Relaxed structures: TaAu2Cu

One point defect at a time was put into TaAu2Cu: Ta-on-Cu antisite; Au-on-Ta antisite; O interstitial. The perfect cell has 32 atoms. Its lattice was held, and the atoms relaxed.

A neutral Ta-on-Cu antisite in TaAu2Cu (P4/mmm), 32-atom cell, relaxed in r2SCAN:
{"group": "I4/mmm", "cell": {"a": 8.295, "c": 14.783}, "sites": [["Au", "16n", 0, 0.2499, 0.3845], ["Au", "16n", 0, 0.2523, 0.1176], ["Cu", "2b", 0, 0, 0.5], ["Cu", "4c", 0, 0.5, 0], ["Cu", "8h", 0.2472, 0.2472, 0], ["Ta", "2a", 0, 0, 0], ["Ta", "4d", 0, 0.5, 0.25], ["Ta", "4e", 0, 0, 0.2517], ["Ta", "8f", 0.25, 0.25, 0.25]]}

A neutral Ta-on-Cu antisite in TaAu2Cu (P4/mmm), 32-atom cell, relaxed in PBEsol:
{"group": "I4/mmm", "cell": {"a": 8.249, "c": 14.66}, "sites": [["Au", "16n", 0, 0.2496, 0.3842], ["Au", "16n", 0, 0.253, 0.1176], ["Cu", "2b", 0, 0, 0.5], ["Cu", "4c", 0, 0.5, 0], ["Cu", "8h", 0.2471, 0.2471, 0], ["Ta", "2a", 0, 0, 0], ["Ta", "4d", 0, 0.5, 0.25], ["Ta", "4e", 0, 0, 0.2512], ["Ta", "8f", 0.25, 0.25, 0.25]]}

A neutral Au-on-Ta antisite in TaAu2Cu (P4/mmm), 32-atom cell, relaxed in r2SCAN:
{"group": "I4/mmm", "cell": {"a": 8.295, "c": 14.783}, "sites": [["Au", "2a", 0, 0, 0], ["Au", "16n", 0, 0.2507, 0.1352], ["Au", "16n", 0, 0.2509, 0.3659], ["Cu", "4d", 0, 0.5, 0.25], ["Cu", "4e", 0, 0, 0.2509], ["Cu", "8f", 0.25, 0.25, 0.25], ["Ta", "2b", 0, 0, 0.5], ["Ta", "4c", 0, 0.5, 0], ["Ta", "8h", 0.2468, 0.2468, 0.5]]}

A neutral Au-on-Ta antisite in TaAu2Cu (P4/mmm), 32-atom cell, relaxed in PBEsol:
{"group": "I4/mmm", "cell": {"a": 8.249, "c": 14.66}, "sites": [["Au", "2a", 0, 0, 0], ["Au", "16n", 0, 0.2503, 0.1351], ["Au", "16n", 0, 0.2512, 0.366], ["Cu", "4d", 0, 0.5, 0.25], ["Cu", "4e", 0, 0, 0.2511], ["Cu", "8f", 0.25, 0.25, 0.25], ["Ta", "2b", 0, 0, 0.5], ["Ta", "4c", 0, 0.5, 0], ["Ta", "8h", 0.2465, 0.2465, 0.5]]}

A neutral O interstitial in TaAu2Cu (P4/mmm), 32-atom cell, relaxed in r2SCAN:
{"group": "I4/mmm", "cell": {"a": 8.295, "c": 14.783}, "sites": [["Au", "4e", 0, 0, 0.1709], ["Au", "4e", 0, 0, 0.3642], ["Au", "8g", 0, 0.5, 0.1267], ["Au", "16m", 0.2455, 0.2455, 0.1335], ["Cu", "16n", 0, 0.27, 0.254], ["O", "2a", 0, 0, 0], ["Ta", "8i", 0, 0.2551, 0], ["Ta", "8j", 0, 0.2432, 0.5]]}

A neutral O interstitial in TaAu2Cu (P4/mmm), 32-atom cell, relaxed in PBEsol:
{"group": "I4/mmm", "cell": {"a": 8.249, "c": 14.66}, "sites": [["Au", "4e", 0, 0, 0.1683], ["Au", "4e", 0, 0, 0.3634], ["Au", "8g", 0, 0.5, 0.1267], ["Au", "16m", 0.2462, 0.2462, 0.1337], ["Cu", "16n", 0, 0.2689, 0.2536], ["O", "2a", 0, 0, 0], ["Ta", "8i", 0, 0.2548, 0], ["Ta", "8j", 0, 0.2427, 0.5]]}
